Relaxed structures: Li

Biaxial strain was applied to pure Li in the (110) plane. Positive strain is tensile. The atoms and the rest of the lattice relaxed, so that the only stress is the imposed one.

Li (Fm-3m), +1.2% biaxial strain in the (110) plane, relaxed in PBEsol (our DFT code):
{"group": "Immm", "cell": {"a": 3.016, "b": 3.095, "c": 4.378}, "sites": [["Li", "2a", 0, 0, 0]]}

Li (Fm-3m), +1.2% biaxial strain in the (110) plane, relaxed in r2SCAN (our DFT code):
{"group": "Immm", "cell": {"a": 3.055, "b": 3.135, "c": 4.433}, "sites": [["Li", "2a", 0, 0, 0]]}

Li (Fm-3m), +1.2% biaxial strain in the (110) plane, relaxed in LDA (SIESTA):
{"group": "Immm", "cell": {"a": 2.937, "b": 3.017, "c": 4.267}, "sites": [["Li", "2a", 0, 0, 0]]}

Li (Fm-3m), +2.4% biaxial strain in the (110) plane, relaxed in PBEsol (our DFT code):
{"group": "Immm", "cell": {"a": 2.99, "b": 3.132, "c": 4.429}, "sites": [["Li", "2a", 0, 0, 0]]}

Li (Fm-3m), +2.4% biaxial strain in the (110) plane, relaxed in optB86b-vdW (VASP):
{"group": "Immm", "cell": {"a": 3.014, "b": 3.154, "c": 4.46}, "sites": [["Li", "2a", 0, 0, 0]]}

Li (Fm-3m), +2.4% biaxial strain in the (110) plane, relaxed in r2SCAN (our DFT code):
{"group": "Immm", "cell": {"a": 3.026, "b": 3.172, "c": 4.486}, "sites": [["Li", "2a", 0, 0, 0]]}

Li (Fm-3m), +2.4% biaxial strain in the (110) plane, relaxed in LDA (SIESTA):
{"group": "Immm", "cell": {"a": 2.918, "b": 3.053, "c": 4.317}, "sites": [["Li", "2a", 0, 0, 0]]}

Li (Fm-3m), +3.6% biaxial strain in the (110) plane, relaxed in PBEsol (our DFT code):
{"group": "Immm", "cell": {"a": 2.978, "b": 3.169, "c": 4.481}, "sites": [["Li", "2a", 0, 0, 0]]}

Li (Fm-3m), +3.6% biaxial strain in the (110) plane, relaxed in optB86b-vdW (VASP):
{"group": "Immm", "cell": {"a": 3.0, "b": 3.191, "c": 4.513}, "sites": [["Li", "2a", 0, 0, 0]]}

Li (Fm-3m), +3.6% biaxial strain in the (110) plane, relaxed in r2SCAN (our DFT code):
{"group": "Immm", "cell": {"a": 3.013, "b": 3.209, "c": 4.538}, "sites": [["Li", "2a", 0, 0, 0]]}

Li (Fm-3m), +3.6% biaxial strain in the (110) plane, relaxed in LDA (SIESTA):
{"group": "Immm", "cell": {"a": 2.91, "b": 3.089, "c": 4.368}, "sites": [["Li", "2a", 0, 0, 0]]}

Li (Fm-3m), +3.6% biaxial strain in the (110) plane, other dimensions held, relaxed in PBEsol (our DFT code):
{"group": "Immm", "cell": {"a": 3.059, "b": 3.169, "c": 4.481}, "sites": [["Li", "2a", 0, 0, 0]]}

Li (Fm-3m), +3.6% biaxial strain in the (110) plane, other dimensions held, relaxed in optB86b-vdW (VASP):
{"group": "Immm", "cell": {"a": 3.08, "b": 3.191, "c": 4.513}, "sites": [["Li", "2a", 0, 0, 0]]}

Li (Fm-3m), +3.6% biaxial strain in the (110) plane, other dimensions held, relaxed in r2SCAN (our DFT code):
{"group": "Immm", "cell": {"a": 3.097, "b": 3.209, "c": 4.538}, "sites": [["Li", "2a", 0, 0, 0]]}

Li (Fm-3m), +3.6% biaxial strain in the (110) plane, other dimensions held, relaxed in LDA (SIESTA):
{"group": "Immm", "cell": {"a": 2.981, "b": 3.089, "c": 4.368}, "sites": [["Li", "2a", 0, 0, 0]]}
